Relaxed structures: FeRh

In FeRh, every Fe atom was replaced by Mn or Zr. Each began in the structure of FeRh, and the atoms and the lattice relaxed within its symmetry.

FeRh (Pm-3m), spin-polarized, relaxed in vdW-DF-cx (SIESTA):
{"group": "Pm-3m", "cell": {"a": 2.979}, "sites": [["Fe", "1a", 0, 0, 0], ["Rh", "1b", 0.5, 0.5, 0.5]]}

ZrRh (Pm-3m), unstable to distortion according to a learned potential, relaxed in PBEsol (VASP):
{"group": "Pm-3m", "cell": {"a": 3.255}, "sites": [["Rh", "1b", 0.5, 0.5, 0.5], ["Zr", "1a", 0, 0, 0]]}

ZrRh (Pm-3m), unstable to distortion according to a learned potential, relaxed in LDA (GPAW):
{"group": "Pm-3m", "cell": {"a": 3.229}, "sites": [["Rh", "1b", 0.5, 0.5, 0.5], ["Zr", "1a", 0, 0, 0]]}

ZrRh (Pm-3m), unstable to distortion according to a learned potential, relaxed in vdW-DF-cx (SIESTA):
{"group": "Pm-3m", "cell": {"a": 3.262}, "sites": [["Rh", "1b", 0.5, 0.5, 0.5], ["Zr", "1a", 0, 0, 0]]}
